Relaxed structures: MoZn6

In MoZn6, one Zn atom in 24 was replaced by Cu or Au. All runs used one cell of 28 atoms, in which the atoms and the lattice relaxed.

MoZn6 (Fm-3m), relaxed in r2SCAN (VASP):
{"group": "Fm-3m", "cell": {"a": 7.632}, "sites": [["Mo", "4a", 0, 0, 0], ["Zn", "24d", 0, 0.25, 0.25]]}

Cu substituting for Zn in MoZn6 (Fm-3m), 1 in 24, relaxed in r2SCAN (VASP):
{"group": "Cmmm", "cell": {"a": 10.772, "b": 10.803, "c": 7.609}, "sites": [["Cu", "2b", 0, 0.5, 0], ["Mo", "4h", 0.2493, 0.5, 0.5], ["Mo", "4i", 0, 0.2481, 0], ["Zn", "2a", 0, 0, 0], ["Zn", "2c", 0, 0.5, 0.5], ["Zn", "2d", 0, 0, 0.5], ["Zn", "4e", 0.25, 0.25, 0], ["Zn", "4f", 0.25, 0.25, 0.5], ["Zn", "16r", 0.1246, 0.3781, 0.2432], ["Zn", "16r", 0.1253, 0.1254, 0.251]]}

Cu substituting for Zn in MoZn6 (Fm-3m), 1 in 24, relaxed in PBEsol (GPAW):
{"group": "Cmmm", "cell": {"a": 10.705, "b": 10.727, "c": 7.549}, "sites": [["Cu", "2b", 0, 0.5, 0], ["Mo", "4h", 0.2493, 0.5, 0.5], ["Mo", "4i", 0, 0.2485, 0], ["Zn", "2a", 0, 0, 0], ["Zn", "2c", 0, 0.5, 0.5], ["Zn", "2d", 0, 0, 0.5], ["Zn", "4e", 0.25, 0.25, 0], ["Zn", "4f", 0.25, 0.25, 0.5], ["Zn", "16r", 0.1249, 0.3783, 0.2438], ["Zn", "16r", 0.1251, 0.1256, 0.2511]]}

Au substituting for Zn in MoZn6 (Fm-3m), 1 in 24, relaxed in r2SCAN (VASP):
{"group": "Cmmm", "cell": {"a": 10.762, "b": 10.86, "c": 7.674}, "sites": [["Au", "2b", 0, 0.5, 0], ["Mo", "4h", 0.2491, 0.5, 0.5], ["Mo", "4i", 0, 0.2453, 0], ["Zn", "2a", 0, 0, 0], ["Zn", "2c", 0, 0.5, 0.5], ["Zn", "2d", 0, 0, 0.5], ["Zn", "4e", 0.25, 0.25, 0], ["Zn", "4f", 0.25, 0.25, 0.5], ["Zn", "16r", 0.1248, 0.1247, 0.2511], ["Zn", "16r", 0.1261, 0.3753, 0.2502]]}

Au substituting for Zn in MoZn6 (Fm-3m), 1 in 24, relaxed in PBEsol (GPAW):
{"group": "Cmmm", "cell": {"a": 10.69, "b": 10.791, "c": 7.613}, "sites": [["Au", "2b", 0, 0.5, 0], ["Mo", "4h", 0.249, 0.5, 0.5], ["Mo", "4i", 0, 0.2452, 0], ["Zn", "2a", 0, 0, 0], ["Zn", "2c", 0, 0.5, 0.5], ["Zn", "2d", 0, 0, 0.5], ["Zn", "4e", 0.25, 0.25, 0], ["Zn", "4f", 0.25, 0.25, 0.5], ["Zn", "16r", 0.1248, 0.1245, 0.251], ["Zn", "16r", 0.1263, 0.3751, 0.2502]]}
